Relaxed structures from a DFT study of Ca on Si's site in GeSi (F-43m)

They can include metastable forms and reference structures, such as a clean host or a free molecule. Learned potentials proposed many of the starting structures, and made any amorphous part.

A periodic cell (CaGe27Si26, charge +2), relaxed in r2SCAN:
54
Lattice="-8.3202 0 8.3202 0 8.3202 8.3202 -8.3202 8.3202 0" pbc="T T T"
Ge -2.765 2.755 0.053
Ge -5.513 5.533 0.078
Ge -5.52 2.772 2.813
Ge -8.27 5.513 2.863
Ge -11.112 8.357 2.874
Ge -8.355 11.19 2.955
Si -6.908 7.036 4.113
Si -4.136 4.173 4.168
Si -9.663 9.685 4.232
Ge -5.533 5.629 5.474
Ge -8.274 2.752 5.608
Ge -11.071 5.564 5.638
Ge -0.009 5.566 5.568
Ge -8.285 8.312 5.615
Ge -5.516 11.093 5.598
Ge -11.05 11.15 5.562
Ge -13.876 8.39 5.655
Si -6.892 4.263 6.912
Si -4.159 6.952 6.924
Si -9.68 6.945 7.006
Si -12.397 9.736 7.001
Si -6.904 9.715 6.978
Si -9.648 12.473 6.983
Ge -0.532 7.812 7.968
Ge -5.086 3.257 8.124
Ge -2.728 5.592 8.293
Ge -8.28 5.568 8.383
Ge -11.055 8.333 8.406
Ge -5.519 8.321 8.35
Ge -8.28 11.091 8.37
Ca -7.243 1.623 8.746
Si -9.674 4.149 9.732
Si -12.517 6.999 9.758
Si -6.891 6.952 9.753
Si -9.663 9.728 9.759
Si -4.149 9.694 9.752
Si -6.914 12.471 9.758
Si -12.359 12.595 9.892
Si -9.732 15.212 9.898
Ge -14.068 8.511 10.908
Ge -11.107 5.579 11.097
Ge -8.291 8.325 11.134
Ge -11.033 11.085 11.171
Ge -13.843 13.948 11.194
Si -12.589 9.715 12.384
Si -9.702 6.936 12.479
Si -6.908 9.713 12.513
Si -15.189 12.497 12.541
Si -9.686 12.493 12.583
Si -12.463 15.3 12.616
Ge -11.198 8.329 13.754
Si -9.828 9.68 15.18
Si -12.456 12.479 15.306
Si -15.219 15.215 15.312

A periodic cell (CaGe27Si26, charge -1, atomic moments summing to 0.5 μB), relaxed in r2SCAN:
54
Lattice="-8.3202 0 8.3202 0 8.3202 8.3202 -8.3202 8.3202 0" pbc="T T T"
Ge -2.844 5.584 2.756
Ge -0.493 3.121 3.277
Si -6.889 6.98 4.064
Si -4.158 4.135 4.163
Si -9.746 9.55 4.198
Ge -5.565 5.588 5.471
Ge -11.104 11.016 5.549
Ge -5.527 11.013 5.539
Ge -8.287 8.229 5.553
Ge -8.305 13.902 5.619
Si -6.931 4.169 6.836
Si -9.701 6.859 6.938
Si -4.141 6.901 6.913
Si -12.453 9.543 6.904
Si -6.94 9.665 6.936
Si -9.715 12.452 6.926
Ge -4.997 3.172 7.779
Ge -8.306 5.47 8.336
Ge -5.535 8.27 8.31
Ge -2.761 11.012 8.305
Ge -8.321 11.062 8.318
Ge -5.546 13.848 8.321
Ge -11.017 13.91 8.336
Ge -11.084 8.224 8.354
Ge -16.447 8.467 8.509
Si -9.8 4.165 9.71
Si -6.931 6.897 9.708
Si -9.703 9.665 9.698
Si -4.16 9.662 9.716
Ca -15.233 10.805 9.68
Si -12.379 12.493 9.71
Si -6.932 12.456 9.705
Si -9.609 15.299 9.664
Si -12.572 6.975 9.752
Ge -14.053 8.468 10.902
Ge -8.328 8.271 11.103
Ge -11.098 11.015 11.113
Ge -5.544 11.06 11.094
Ge -13.88 13.79 11.083
Ge -8.315 13.848 11.092
Ge -11.098 16.543 11.062
Si -12.531 9.582 12.426
Si -9.724 6.9 12.498
Si -6.921 9.662 12.479
Si -9.685 12.428 12.468
Si -12.483 15.175 12.477
Si -15.255 12.486 12.58
Ge -11.093 8.321 13.865
Ge -8.333 11.01 13.879
Ge -11.089 13.784 13.868
Ge -13.9 16.54 13.862
Si -9.651 9.579 15.308
Si -12.491 12.428 15.27
Si -15.298 15.292 15.346

A periodic cell (CaGe27Si26, charge -1, atomic moments summing to 0.5 μB), relaxed in r2SCAN:
54
Lattice="-8.3202 0 8.3202 0 8.3202 8.3202 -8.3202 8.3202 0" pbc="T T T"
Ge -0.718 3.394 3.5
Si -4.143 4.153 4.144
Si -6.866 6.927 4.095
Si -9.684 9.528 4.136
Ge -5.545 5.535 5.512
Ge -5.518 11.017 5.537
Ge -11.018 11.064 5.48
Ge -8.259 8.219 5.556
Si -6.852 4.097 6.905
Si -9.679 6.852 6.935
Si -4.133 6.892 6.917
Si -12.383 9.627 6.851
Si -6.927 9.671 6.938
Si -9.67 12.467 6.921
Ge -13.677 11.041 8.161
Ge -8.258 5.466 8.314
Ge -11.062 8.259 8.314
Ge -5.525 8.271 8.31
Ge -2.748 11.015 8.311
Ge -8.306 11.064 8.323
Ge -11.053 13.839 8.317
Ge -5.532 13.844 8.322
Ge -16.493 8.381 8.501
Si -9.812 4.228 9.689
Si -6.917 6.899 9.707
Si -12.571 7.019 9.708
Si -9.692 9.671 9.701
Si -4.149 9.666 9.719
Si -12.431 12.415 9.65
Si -6.921 12.46 9.713
Si -9.647 15.218 9.653
Ca -15.628 10.654 9.962
Ge -14.065 8.441 10.918
Ge -13.846 13.782 11.04
Ge -11.098 16.52 11.045
Ge -11.183 5.649 11.07
Ge -8.306 8.285 11.099
Ge -11.103 11.02 11.102
Ge -5.534 11.061 11.098
Ge -8.316 13.829 11.109
Si -12.532 9.583 12.416
Si -9.71 6.931 12.5
Si -6.909 9.669 12.488
Si -9.681 12.399 12.48
Si -12.474 15.162 12.469
Si -15.22 12.516 12.566
Ge -11.096 8.331 13.868
Ge -8.306 11.017 13.903
Ge -11.074 13.784 13.864
Ge -16.596 13.942 13.944
Ge -13.843 16.576 13.857
Si -9.64 9.575 15.313
Si -12.476 12.434 15.267
Si -15.243 15.313 15.338

A periodic cell (CaGe64Si63, charge -1, atomic moments summing to 0.5 μB), relaxed in r2SCAN:
128
Lattice="-11.0936 0 11.0936 0 11.0936 11.0936 -11.0936 11.0936 0" pbc="T T T"
Ge -11.091 8.339 2.769
Ge -0.719 3.425 3.499
Si -6.935 6.948 4.149
Si -9.65 9.729 4.114
Si -4.157 4.164 4.151
Si -12.503 12.365 4.174
Ge -5.547 5.553 5.532
Ge -8.329 8.329 5.527
Ge -13.867 13.84 5.541
Ge -8.295 13.829 5.539
Ge -11.053 11.043 5.551
Si -6.932 4.17 6.922
Si -4.159 6.939 6.927
Si -9.705 6.95 6.914
Si -12.478 9.695 6.933
Si -6.933 9.71 6.919
Si -15.261 12.474 6.934
Si -9.71 12.481 6.931
Si -12.472 15.258 6.92
Ge -5.525 2.779 8.293
Ge -2.764 5.548 8.311
Ge -8.322 5.575 8.291
Ge -11.095 8.306 8.324
Ge -5.547 8.327 8.314
Ge -13.864 11.09 8.313
Ge -8.319 11.09 8.313
Ge -11.095 13.868 8.317
Si -17.96 12.435 9.636
Si -9.649 4.143 9.67
Si -12.471 6.903 9.71
Si -6.932 6.939 9.7
Si -15.24 9.699 9.7
Si -9.707 9.706 9.701
Si -4.154 9.709 9.7
Si -12.48 12.481 9.702
Si -6.934 12.48 9.703
Si -15.248 15.262 9.7
Si -9.709 15.26 9.704
Si -12.476 18.034 9.701
Ge -8.141 2.792 10.926
Ge -11.051 5.514 11.083
Ge -5.523 5.574 11.09
Ge -19.415 8.349 11.093
Ge -13.856 8.311 11.084
Ge -8.319 8.322 11.09
Ge -16.631 11.07 11.094
Ge -11.091 11.091 11.09
Ge -5.544 11.091 11.089
Ge -2.764 13.828 11.073
Ge -13.865 13.868 11.087
Ge -8.32 13.867 11.089
Ge -11.091 16.646 11.093
Ge -13.858 19.414 11.092
Ge -22.092 11.18 11.209
Si -17.986 15.241 12.428
Si -12.447 20.808 12.419
Si -12.571 4.231 12.457
Si -9.705 6.934 12.475
Si -15.315 7.006 12.465
Si -12.481 9.709 12.475
Si -6.931 9.709 12.478
Si -18.092 9.779 12.504
Si -15.254 12.481 12.469
Si -9.708 12.486 12.478
Si -4.162 12.479 12.482
Si -12.48 15.258 12.474
Si -6.936 15.259 12.477
Si -15.241 18.041 12.474
Si -9.706 18.044 12.475
Ca -21.156 13.346 12.778
Ge -8.307 5.519 13.821
Ge -13.943 5.632 13.847
Ge -16.692 8.38 13.85
Ge -2.783 11.037 13.822
Ge -19.547 11.209 13.752
Ge -11.09 8.323 13.862
Ge -13.872 11.092 13.862
Ge -8.322 11.091 13.862
Ge -16.653 13.842 13.869
Ge -11.095 13.869 13.867
Ge -5.55 13.867 13.865
Ge -13.868 16.639 13.865
Ge -8.322 16.647 13.859
Ge -16.649 19.399 13.864
Si -18.057 12.409 15.209
Si -15.255 15.239 15.241
Si -9.704 15.259 15.249
Si -18.031 18 15.243
Si -12.469 18.028 15.242
Si -15.259 20.786 15.248
Si -12.481 6.946 15.252
Si -15.267 9.719 15.253
Si -9.705 9.709 15.254
Si -12.48 12.477 15.25
Si -6.933 12.479 15.251
Si -20.769 15.318 15.334
Ge -13.868 8.334 16.635
Ge -16.644 11.115 16.637
Ge -11.092 11.094 16.642
Ge -13.865 13.863 16.641
Ge -8.318 13.867 16.635
Ge -16.636 16.624 16.635
Ge -11.094 16.637 16.641
Ge -19.405 19.407 16.63
Ge -13.865 19.4 16.635
Ge -16.638 22.181 16.634
Ge -22.162 16.72 16.704
Si -12.485 9.718 18.034
Si -15.257 12.477 18.024
Si -9.699 12.48 18.026
Si -12.465 15.236 18.033
Si -18.034 15.254 18.024
Si -15.251 18.017 18.025
Si -18.022 20.792 18.013
Si -20.789 18.098 18.081
Ge -13.872 11.113 19.41
Ge -11.094 13.837 19.433
Ge -16.64 13.868 19.411
Ge -19.413 16.648 19.415
Ge -13.863 16.62 19.41
Ge -16.637 19.406 19.409
Ge -19.419 22.162 19.403
Ge -11.086 8.373 19.458
Si -12.445 12.402 20.826
Si -15.25 15.249 20.808
Si -18.035 18.039 20.805
Si -20.83 20.859 20.855
Ge -16.645 16.645 22.182

A periodic cell (CaGe27Si26, charge +1, atomic moments summing to 0.5 μB), relaxed in r2SCAN:
54
Lattice="-8.3202 0 8.3202 0 8.3202 8.3202 -8.3202 8.3202 0" pbc="T T T"
Ge -2.735 2.735 0.025
Ge -5.508 2.764 2.781
Ge -8.258 5.525 2.812
Ge -11.045 8.325 2.778
Ge -0.218 3.083 3.164
Si -6.86 7.001 4.087
Si -4.141 4.169 4.163
Si -9.667 9.653 4.222
Ge -8.271 2.746 5.547
Ge -5.543 5.59 5.498
Ge -13.782 8.338 5.531
Ge -11.034 5.521 5.567
Ge -8.247 8.277 5.575
Ge -5.489 11.049 5.561
Ge -11.039 11.143 5.559
Si -6.863 4.16 6.913
Si -4.138 6.921 6.919
Si -12.366 9.672 6.924
Si -9.654 6.906 6.959
Si -6.894 9.699 6.951
Si -9.65 12.494 6.98
Ge -0.381 7.818 7.851
Ge -13.602 11.211 8.177
Ge -8.258 5.52 8.347
Ge -5.51 8.296 8.323
Ge -8.275 11.077 8.34
Ge -11.083 13.869 8.34
Ge -13.789 5.518 8.366
Ge -11.041 8.284 8.353
Ca -7.666 1.774 9.162
Si -9.732 4.21 9.741
Si -6.888 6.923 9.728
Si -12.54 7.029 9.745
Si -9.669 9.7 9.718
Si -4.135 9.684 9.721
Si -6.896 12.471 9.719
Si -12.423 12.475 9.751
Si -9.683 15.194 9.755
Ge -14.108 8.508 10.844
Ge -11.149 5.621 11.094
Ge -8.286 8.306 11.1
Ge -11.071 11.049 11.116
Ge -13.815 13.872 11.11
Si -12.595 9.654 12.342
Si -9.697 6.943 12.479
Si -6.888 9.688 12.478
Si -9.676 12.454 12.486
Si -12.405 15.242 12.496
Si -15.153 12.526 12.569
Ge -11.191 8.328 13.754
Ge -16.618 13.924 13.913
Si -9.776 9.666 15.138
Si -15.097 15.227 15.242
Si -12.428 12.461 15.264

A periodic cell (CaGe64Si63, charge +1, atomic moments summing to 0.5 μB), relaxed in r2SCAN:
128
Lattice="-11.0936 0 11.0936 0 11.0936 11.0936 -11.0936 11.0936 0" pbc="T T T"
Ge -2.855 5.627 2.782
Ge -11.071 8.329 2.792
Ge -0.319 3.168 3.187
Si -6.953 6.961 4.146
Si -9.665 9.772 4.105
Si -4.189 4.177 4.151
Si -12.509 12.454 4.208
Ge -5.571 5.573 5.535
Ge -13.865 8.331 5.543
Ge -8.345 8.354 5.516
Ge -2.81 2.807 5.565
Ge -0.025 5.601 5.577
Ge -11.071 11.082 5.552
Ge -8.296 13.851 5.556
Si -6.951 4.179 6.923
Si -9.725 6.972 6.903
Si -4.172 6.95 6.921
Si -12.486 9.72 6.934
Si -6.951 9.727 6.907
Si -15.265 12.479 6.932
Si -9.715 12.498 6.934
Si -12.485 15.267 6.942
Ge -8.303 0.024 8.289
Ge -11.077 2.783 8.308
Ge -5.539 2.804 8.296
Ge -13.865 5.559 8.315
Ge -8.331 5.601 8.279
Ge -2.788 5.568 8.315
Ge -16.642 8.331 8.32
Ge -11.099 8.332 8.318
Ge -5.565 8.341 8.297
Ge -13.873 11.105 8.321
Ge -8.327 11.102 8.312
Ge -11.099 13.877 8.323
Si -9.676 4.188 9.684
Si -12.482 6.943 9.706
Si -6.942 6.952 9.695
Si -15.26 9.72 9.707
Si -9.716 9.724 9.7
Si -4.177 9.718 9.693
Si -17.983 12.47 9.677
Si -12.489 12.494 9.704
Si -6.945 12.496 9.698
Si -15.255 15.266 9.706
Si -9.713 15.268 9.703
Si -12.483 18.036 9.704
Ge -0.354 10.667 10.673
Ge -8.138 2.895 10.964
Ge -11.077 5.563 11.093
Ge -5.548 5.571 11.08
Ge -19.39 8.323 11.117
Ge -13.872 8.332 11.088
Ge -8.325 8.34 11.082
Ge -2.82 8.3 11.079
Ge -16.649 11.088 11.107
Ge -11.102 11.104 11.088
Ge -5.562 11.102 11.08
Ge -13.872 13.876 11.091
Ge -8.331 13.875 11.088
Ge -2.781 13.863 11.101
Ge -11.102 16.648 11.089
Ca -10.418 1.714 12.126
Si -12.546 4.245 12.487
Si -15.309 6.993 12.459
Si -9.708 6.961 12.48
Si -12.494 9.727 12.473
Si -6.942 9.723 12.475
Si -18.101 9.791 12.518
Si -15.267 12.499 12.473
Si -9.717 12.492 12.472
Si -4.183 12.489 12.474
Si -17.997 15.282 12.487
Si -12.489 15.267 12.474
Si -6.948 15.268 12.471
Si -15.275 18.027 12.484
Si -9.717 18.038 12.47
Si -12.52 20.74 12.496
Ge -19.599 11.263 13.701
Ge -16.693 8.372 13.849
Ge -2.781 11.112 13.846
Ge -8.306 5.584 13.852
Ge -11.104 8.344 13.858
Ge -5.549 8.34 13.858
Ge -13.881 11.111 13.859
Ge -8.329 11.108 13.858
Ge -16.652 13.865 13.877
Ge -11.101 13.878 13.857
Ge -5.567 13.878 13.858
Ge -13.872 16.649 13.863
Ge -8.33 16.654 13.859
Si -12.494 6.964 15.245
Si -15.283 9.733 15.235
Si -9.713 9.724 15.246
Si -18.108 12.453 15.17
Si -12.49 12.497 15.243
Si -6.943 12.49 15.246
Si -15.261 15.265 15.248
Si -9.717 15.267 15.241
Si -12.485 18.038 15.248
Si -15.249 20.812 15.247
Si -20.731 15.336 15.333
Si -18.018 18.053 15.255
Ge -13.893 8.349 16.626
Ge -8.321 8.339 16.63
Ge -16.698 11.125 16.586
Ge -11.104 11.107 16.626
Ge -5.548 11.103 16.624
Ge -13.873 13.88 16.632
Ge -8.327 13.883 16.625
Ge -11.1 16.648 16.633
Ge -16.64 16.651 16.637
Si -12.492 9.724 18.011
Si -15.315 12.505 17.965
Si -9.708 12.489 18.006
Si -18.026 15.272 18.027
Si -12.485 15.264 18.024
Si -20.786 18.045 18.02
Si -15.257 18.043 18.022
Si -18.016 20.809 18.012
Ge -13.947 11.102 19.336
Ge -11.107 8.31 19.376
Ge -16.645 13.877 19.411
Ge -19.418 16.65 19.414
Si -12.551 12.481 20.706
Si -20.727 20.737 20.724
Si -15.248 15.267 20.792
Si -18.026 18.037 20.796
Ge -16.646 16.642 22.181

A periodic cell (CaGe27Si26, charge +1, atomic moments summing to 0.5 μB), relaxed in r2SCAN:
54
Lattice="-8.3202 0 8.3202 0 8.3202 8.3202 -8.3202 8.3202 0" pbc="T T T"
Ge -2.844 5.601 2.762
Ge -0.294 2.959 2.88
Ge -5.006 7.694 3.345
Si -4.244 4.189 4.125
Si -7.062 6.927 4.148
Si -9.813 9.69 4.137
Ge -2.837 2.828 5.514
Ge -5.611 5.594 5.527
Ge -8.397 8.354 5.531
Ge -5.606 11.068 5.535
Ge -0.033 5.585 5.585
Ge -2.673 8.333 5.69
Si -7.055 4.202 6.878
Si -9.785 6.944 6.884
Si -4.185 6.936 6.938
Si -12.541 9.685 6.859
Si -6.988 9.696 6.932
Si -9.746 12.483 6.928
Ge -5.427 3.012 8.015
Ge -8.398 5.581 8.294
Ge -2.754 5.595 8.324
Ge -5.592 8.312 8.311
Ge -11.14 8.351 8.274
Ge -8.368 11.092 8.311
Ge -2.815 11.064 8.294
Ge -5.625 13.846 8.264
Ge -16.424 8.465 8.566
Si -9.809 4.201 9.644
Si -12.526 6.918 9.594
Si -6.995 6.935 9.685
Si -9.748 9.696 9.689
Si -4.214 9.711 9.691
Si -12.498 12.505 9.679
Si -6.983 12.482 9.694
Si -9.68 15.322 9.665
Ca -14.565 9.906 10.35
Ge -2.834 8.297 11.049
Ge -5.616 5.538 11.063
Ge -8.371 8.312 11.088
Ge -11.139 11.069 11.076
Ge -5.605 11.089 11.073
Ge -8.402 13.851 11.057
Si -12.543 15.244 12.448
Si -9.744 6.938 12.497
Si -6.988 9.712 12.463
Si -15.325 12.493 12.488
Si -9.759 12.468 12.474
Si -12.389 9.672 12.609
Ge -5.629 8.291 13.834
Ge -11.164 13.854 13.834
Ge -8.387 11.06 13.866
Si -12.524 12.461 15.232
Si -15.339 15.314 15.302
Si -9.592 9.665 15.412

A periodic cell (CaGe27Si26, charge +1, atomic moments summing to 0.5 μB), relaxed in r2SCAN:
54
Lattice="-8.3202 0 8.3202 0 8.3202 8.3202 -8.3202 8.3202 0" pbc="T T T"
Ge -2.708 2.742 0.052
Ge -5.45 5.505 0.082
Ge -5.511 2.763 2.805
Ge -8.27 5.528 2.819
Ge -2.82 5.59 2.804
Ge -10.985 8.357 2.767
Ge -0.119 3.191 3.187
Si -6.872 6.976 4.132
Si -4.158 4.169 4.198
Si -9.644 9.731 4.247
Ge -2.904 8.335 5.457
Ge -13.753 8.361 5.541
Ge -8.285 2.759 5.564
Ge -11.014 5.544 5.585
Ge -5.579 5.544 5.556
Ge -8.246 8.307 5.585
Ge -11.094 11.128 5.607
Ge -5.49 11.082 5.603
Ge -0.044 5.653 5.672
Si -4.173 6.914 6.935
Si -6.902 4.123 6.988
Si -9.654 6.946 6.976
Si -12.445 9.716 7.014
Si -6.897 9.719 6.979
Si -9.698 12.48 7.013
Ge -0.462 7.678 7.688
Ge -5.514 8.311 8.348
Ge -8.268 5.553 8.355
Ge -11.062 8.305 8.364
Ge -13.895 11.022 8.4
Ge -8.293 11.083 8.366
Ge -11.184 13.802 8.361
Ca -16.338 9.643 9.516
Si -9.695 9.711 9.745
Si -4.127 9.698 9.735
Si -6.9 12.467 9.739
Si -9.714 15.132 9.709
Si -9.701 4.23 9.758
Si -6.902 6.946 9.752
Si -12.51 7.012 9.776
Si -12.539 12.417 9.767
Ge -14.053 8.461 10.903
Ge -8.301 8.325 11.123
Ge -11.099 11.075 11.133
Ge -13.802 13.925 11.14
Si -12.606 9.685 12.378
Si -9.726 6.964 12.493
Si -6.897 9.694 12.504
Si -9.684 12.458 12.496
Si -12.358 15.278 12.505
Si -15.119 12.619 12.648
Si -9.775 9.672 15.135
Si -12.397 12.475 15.291
Si -15.028 15.245 15.278

A periodic cell (CaGe27Si26, charge -1, atomic moments summing to 0.5 μB), relaxed in r2SCAN:
54
Lattice="-8.3202 0 8.3202 0 8.3202 8.3202 -8.3202 8.3202 0" pbc="T T T"
Ge -2.806 5.527 2.765
Ge -8.495 11.04 2.957
Si -6.929 7.009 4.063
Si -4.177 4.145 4.166
Si -9.792 9.623 4.245
Ge -5.579 5.63 5.452
Ge -5.542 11.012 5.524
Ge -8.328 8.257 5.562
Ge -11.162 11.055 5.615
Ge -8.314 13.846 5.59
Si -6.952 4.207 6.831
Si -9.699 6.845 6.949
Si -4.146 6.918 6.921
Si -6.944 9.665 6.936
Si -12.507 9.528 6.964
Si -9.718 12.465 6.956
Ge -4.791 3.419 7.568
Ge -5.546 8.279 8.321
Ge -2.749 11.016 8.319
Ge -8.321 11.06 8.322
Ge -5.536 13.825 8.315
Ge -8.323 5.461 8.371
Ge -11.078 8.211 8.367
Ge -10.991 13.96 8.357
Ge -16.436 8.432 8.474
Ca -14.912 10.67 9.383
Si -6.938 6.898 9.713
Si -9.704 9.666 9.703
Si -4.161 9.665 9.718
Si -12.375 12.536 9.728
Si -6.934 12.457 9.709
Si -9.604 15.343 9.707
Si -9.739 4.096 9.764
Si -12.538 6.919 9.762
Ge -14.018 8.421 10.901
Ge -8.331 8.271 11.11
Ge -11.105 11.018 11.109
Ge -5.547 11.059 11.094
Ge -13.918 13.783 11.102
Ge -8.323 13.846 11.097
Ge -11.113 16.575 11.107
Si -12.534 9.576 12.423
Si -9.721 6.885 12.499
Si -6.922 9.665 12.482
Si -15.308 12.419 12.522
Si -9.697 12.432 12.478
Si -12.498 15.164 12.48
Ge -11.091 8.32 13.865
Ge -8.332 11.012 13.884
Ge -11.101 13.786 13.877
Ge -13.911 16.53 13.86
Si -9.651 9.576 15.312
Si -12.487 12.398 15.262
Si -15.302 15.237 15.315

A periodic cell (CaGe27Si26, charge +2), relaxed in HSE06:
54
Lattice="-8.3202 0 8.3202 0 8.3202 8.3202 -8.3202 8.3202 0" pbc="T T T"
Ge -2.835 5.628 2.794
Ge -0.518 3.076 3.294
Si -4.188 4.18 4.132
Si -6.946 6.971 4.081
Si -9.801 9.528 4.273
Ge -5.528 5.626 5.484
Ge -2.764 2.861 5.553
Ge -0.009 5.621 5.624
Ge -8.279 8.242 5.609
Ge -5.524 11.005 5.551
Si -6.92 4.172 6.837
Si -12.362 9.531 6.839
Si -9.698 6.839 6.944
Si -4.135 6.948 6.922
Si -6.928 9.683 6.958
Si -9.658 12.49 6.981
Ge -5.031 3.074 7.801
Ge -2.698 5.62 8.308
Ge -5.532 8.287 8.324
Ge -2.761 11.012 8.319
Ge -8.295 11.065 8.345
Ge -5.518 13.81 8.319
Ge -8.275 5.488 8.366
Ge -11.03 8.243 8.364
Ge -16.455 8.352 8.503
Si -9.802 4.172 9.72
Si -6.924 6.926 9.716
Si -12.559 6.972 9.693
Si -9.681 9.684 9.713
Si -4.168 9.685 9.719
Ca -15.224 10.902 9.739
Si -12.37 12.474 9.706
Si -6.923 12.472 9.716
Si -9.619 15.277 9.755
Ge -14.066 8.38 10.897
Ge -8.315 8.287 11.108
Ge -11.09 11.004 11.117
Ge -5.549 11.07 11.09
Ge -13.901 13.794 11.06
Ge -8.32 13.808 11.124
Ge -11.144 16.563 11.073
Si -12.561 9.601 12.4
Si -9.715 6.949 12.507
Si -6.918 9.685 12.472
Si -9.698 12.415 12.486
Si -12.477 15.148 12.482
Si -15.257 12.476 12.593
Ge -13.882 16.565 13.816
Ge -11.083 8.357 13.877
Ge -8.319 11.013 13.876
Ge -11.085 13.773 13.875
Si -9.615 9.616 15.343
Si -12.474 12.415 15.262
Si -15.205 15.28 15.34

A periodic cell (CaGe27Si26, charge +1, net moment 1 μB), relaxed in HSE06:
54
Lattice="-8.3202 0 8.3202 0 8.3202 8.3202 -8.3202 8.3202 0" pbc="T T T"
Ge -0.51 3.034 3.279
Si -4.189 4.175 4.128
Si -6.922 6.986 4.062
Si -9.805 9.507 4.261
Ge -2.772 2.836 5.548
Ge -5.549 5.62 5.474
Ge -5.525 11 5.541
Ge -8.282 8.226 5.597
Si -6.913 4.156 6.822
Si -12.374 9.506 6.837
Si -9.695 6.823 6.942
Si -4.14 6.931 6.913
Si -6.935 9.676 6.949
Si -9.67 12.493 6.966
Ge -5.037 3.038 7.803
Ge -2.7 5.619 8.319
Ge -5.539 8.274 8.315
Ge -2.765 11.005 8.303
Ge -8.305 11.067 8.333
Ge -5.532 13.836 8.313
Ge -8.28 5.455 8.356
Ge -11.038 8.224 8.36
Ge -16.447 8.436 8.509
Si -9.811 4.155 9.721
Si -6.931 6.904 9.706
Si -12.574 6.985 9.716
Si -9.686 9.677 9.704
Si -4.173 9.677 9.71
Ca -15.247 10.861 9.708
Si -12.37 12.467 9.688
Si -6.93 12.479 9.707
Si -9.611 15.3 9.707
Ge -14.069 8.446 10.889
Ge -11.161 5.619 11.09
Ge -8.32 8.274 11.099
Ge -11.096 11.001 11.113
Ge -5.554 11.068 11.082
Ge -13.906 13.767 11.053
Ge -8.323 13.836 11.106
Ge -11.145 16.545 11.06
Si -12.549 9.582 12.407
Si -9.722 6.93 12.498
Si -6.924 9.677 12.465
Si -9.693 12.418 12.469
Si -12.49 15.136 12.467
Si -15.272 12.465 12.589
Ge -13.895 16.546 13.814
Ge -11.091 8.344 13.865
Ge -8.333 11.005 13.871
Ge -11.091 13.765 13.867
Ge -16.635 13.938 13.937
Si -9.636 9.589 15.32
Si -12.489 12.418 15.264
Si -15.251 15.3 15.346

A periodic cell (CaGe27Si26), relaxed in HSE06:
54
Lattice="-8.3202 0 8.3202 0 8.3202 8.3202 -8.3202 8.3202 0" pbc="T T T"
Ge -0.486 3.002 3.262
Si -4.183 4.169 4.134
Si -6.908 6.996 4.063
Si -9.796 9.507 4.252
Ge -2.772 2.812 5.55
Ge -5.556 5.618 5.469
Ge -5.532 11.009 5.54
Ge -8.287 8.222 5.596
Si -6.898 4.155 6.82
Si -12.385 9.504 6.848
Si -4.142 6.924 6.913
Si -6.938 9.675 6.949
Si -9.686 6.813 6.95
Si -9.678 12.492 6.96
Ge -5.05 3.01 7.824
Ge -5.542 8.272 8.316
Ge -2.764 11.009 8.306
Ge -8.308 11.071 8.329
Ge -11.013 13.944 8.328
Ge -5.539 13.851 8.314
Ge -8.278 5.435 8.358
Ge -11.038 8.219 8.355
Ge -16.442 8.484 8.515
Si -9.813 4.154 9.736
Si -6.931 6.894 9.706
Si -12.572 6.993 9.73
Si -9.686 9.676 9.702
Si -4.173 9.675 9.712
Ca -15.246 10.828 9.704
Si -12.365 12.476 9.672
Si -6.931 12.481 9.707
Si -9.609 15.318 9.685
Ge -14.061 8.477 10.894
Ge -11.165 5.616 11.082
Ge -8.319 8.271 11.097
Ge -11.096 11.01 11.107
Ge -5.554 11.07 11.083
Ge -13.907 13.75 11.053
Ge -8.323 13.853 11.099
Ge -11.143 16.541 11.063
Si -12.54 9.584 12.417
Si -9.722 6.924 12.497
Si -6.923 9.675 12.465
Si -9.69 12.424 12.468
Si -12.498 15.129 12.46
Si -15.29 12.473 12.593
Ge -13.892 16.542 13.817
Ge -11.094 8.342 13.863
Ge -8.33 11.008 13.873
Ge -11.091 13.772 13.866
Ge -16.628 13.942 13.944
Si -9.646 9.582 15.312
Si -12.491 12.424 15.265
Si -15.272 15.318 15.349

A periodic cell (CaGe27Si26, charge -1, net moment 1 μB), relaxed in HSE06:
54
Lattice="-8.3202 0 8.3202 0 8.3202 8.3202 -8.3202 8.3202 0" pbc="T T T"
Ge -0.758 3.426 3.534
Si -4.157 4.146 4.139
Si -6.879 6.924 4.095
Si -9.685 9.53 4.127
Ge -5.559 5.528 5.509
Ge -2.779 8.317 5.542
Ge -5.532 11.012 5.532
Ge -11.034 11.055 5.479
Ge -8.276 8.214 5.555
Si -12.4 9.617 6.85
Si -6.874 4.095 6.898
Si -9.692 6.847 6.935
Si -4.145 6.886 6.913
Si -6.943 9.668 6.933
Si -9.687 12.465 6.917
Ge -13.689 11.032 8.15
Ge -8.271 5.461 8.314
Ge -11.074 8.254 8.312
Ge -5.536 8.269 8.303
Ge -2.759 11.011 8.304
Ge -8.32 11.062 8.316
Ge -11.057 13.846 8.32
Ge -5.546 13.846 8.315
Ge -16.491 8.423 8.517
Si -12.439 12.419 9.649
Si -9.82 4.216 9.685
Si -6.929 6.899 9.701
Si -12.584 7.018 9.707
Si -9.704 9.669 9.695
Si -4.163 9.665 9.711
Si -6.934 12.46 9.704
Si -9.649 15.236 9.651
Ca -15.612 10.673 10.037
Ge -14.069 8.435 10.929
Ge -13.86 13.781 11.039
Ge -11.108 16.526 11.043
Ge -11.2 5.637 11.059
Ge -8.321 8.278 11.093
Ge -11.115 11.014 11.098
Ge -5.548 11.059 11.089
Ge -8.329 13.827 11.103
Si -12.537 9.575 12.418
Si -9.721 6.915 12.489
Si -6.923 9.667 12.477
Si -9.695 12.398 12.475
Si -12.484 15.162 12.463
Si -15.233 12.534 12.585
Ge -13.859 16.574 13.847
Ge -8.322 11.011 13.894
Ge -11.086 13.782 13.859
Ge -16.606 13.956 13.962
Si -9.653 9.57 15.307
Si -12.488 12.431 15.261
Si -15.256 15.337 15.351
